Relaxed structures: Al2SiO5

Biaxial strain was applied to Al2SiO5 in the (100) plane. Positive strain is tensile. The atoms and the rest of the lattice relaxed, so that the only stress is the imposed one.

Al2SiO5 (Pnma), -0.8% biaxial strain in the (100) plane, relaxed in r2SCAN (VASP):
{"group": "Pnma", "cell": {"a": 7.733, "b": 5.722, "c": 7.437}, "sites": [["Al", "4a", 0, 0, 0], ["Al", "4c", 0.1555, 0.75, 0.6413], ["O", "4c", 0.0006, 0.75, 0.4776], ["O", "4c", 0.0667, 0.75, 0.8564], ["O", "4c", 0.0909, 0.25, 0.8603], ["O", "8d", 0.2217, 0.5138, 0.1254], ["Si", "4c", 0.1606, 0.25, 0.6528]]}

Al2SiO5 (Pnma), -0.8% biaxial strain in the (100) plane, relaxed in PBEsol (VASP):
{"group": "Pnma", "cell": {"a": 7.757, "b": 5.744, "c": 7.458}, "sites": [["Al", "4a", 0, 0, 0], ["Al", "4c", 0.1559, 0.75, 0.6409], ["O", "4c", 0.0014, 0.75, 0.4764], ["O", "4c", 0.0669, 0.75, 0.8565], ["O", "4c", 0.092, 0.25, 0.8616], ["O", "8d", 0.2208, 0.5137, 0.1261], ["Si", "4c", 0.1609, 0.25, 0.6531]]}

Al2SiO5 (Pnma), +0.8% biaxial strain in the (100) plane, relaxed in r2SCAN (VASP):
{"group": "Pnma", "cell": {"a": 7.609, "b": 5.814, "c": 7.557}, "sites": [["Al", "4a", 0, 0, 0], ["Al", "4c", 0.1552, 0.75, 0.6438], ["O", "4c", 0.0029, 0.75, 0.4769], ["O", "4c", 0.067, 0.75, 0.8576], ["O", "4c", 0.0909, 0.25, 0.8602], ["O", "8d", 0.2229, 0.5145, 0.126], ["Si", "4c", 0.1591, 0.25, 0.6542]]}

Al2SiO5 (Pnma), +0.8% biaxial strain in the (100) plane, relaxed in PBEsol (VASP):
{"group": "Pnma", "cell": {"a": 7.63, "b": 5.836, "c": 7.578}, "sites": [["Al", "4a", 0, 0, 0], ["Al", "4c", 0.1556, 0.75, 0.6435], ["O", "4c", 0.0036, 0.75, 0.4759], ["O", "4c", 0.0671, 0.75, 0.8578], ["O", "4c", 0.0919, 0.25, 0.8614], ["O", "8d", 0.2221, 0.5144, 0.1266], ["Si", "4c", 0.1594, 0.25, 0.6546]]}

Al2SiO5 (Pnma), +1.6% biaxial strain in the (100) plane, relaxed in r2SCAN (VASP):
{"group": "Pnma", "cell": {"a": 7.547, "b": 5.86, "c": 7.617}, "sites": [["Al", "4a", 0, 0, 0], ["Al", "4c", 0.155, 0.75, 0.355], ["O", "4c", 0.0039, 0.75, 0.5233], ["O", "4c", 0.0671, 0.75, 0.1418], ["O", "4c", 0.0909, 0.25, 0.14], ["O", "8d", 0.2236, 0.5148, 0.8737], ["Si", "4c", 0.1584, 0.25, 0.3451]]}

Al2SiO5 (Pnma), +1.6% biaxial strain in the (100) plane, relaxed in PBEsol (VASP):
{"group": "Pnma", "cell": {"a": 7.567, "b": 5.882, "c": 7.638}, "sites": [["Al", "4a", 0, 0, 0], ["Al", "4c", 0.1554, 0.75, 0.3552], ["O", "4c", 0.0047, 0.75, 0.5242], ["O", "4c", 0.0671, 0.75, 0.1416], ["O", "4c", 0.0917, 0.25, 0.1388], ["O", "8d", 0.2228, 0.5148, 0.8731], ["Si", "4c", 0.1586, 0.25, 0.3448]]}

Al2SiO5 (Pnma), +1.6% biaxial strain in the (100) plane, other dimensions held, relaxed in r2SCAN (VASP):
{"group": "Pnma", "cell": {"a": 7.67, "b": 5.86, "c": 7.617}, "sites": [["Al", "4a", 0, 0, 0], ["Al", "4c", 0.1537, 0.75, 0.6447], ["O", "4c", 0.0018, 0.75, 0.479], ["O", "4c", 0.0656, 0.75, 0.8582], ["O", "4c", 0.0888, 0.25, 0.8582], ["O", "8d", 0.2251, 0.5145, 0.1249], ["Si", "4c", 0.158, 0.25, 0.6532]]}

Al2SiO5 (Pnma), +1.6% biaxial strain in the (100) plane, other dimensions held, relaxed in PBEsol (VASP):
{"group": "Pnma", "cell": {"a": 7.694, "b": 5.882, "c": 7.638}, "sites": [["Al", "4a", 0, 0, 0], ["Al", "4c", 0.1541, 0.75, 0.6444], ["O", "4c", 0.0026, 0.75, 0.4779], ["O", "4c", 0.0655, 0.75, 0.8583], ["O", "4c", 0.0897, 0.25, 0.8594], ["O", "8d", 0.2244, 0.5144, 0.1254], ["Si", "4c", 0.1583, 0.25, 0.6535]]}
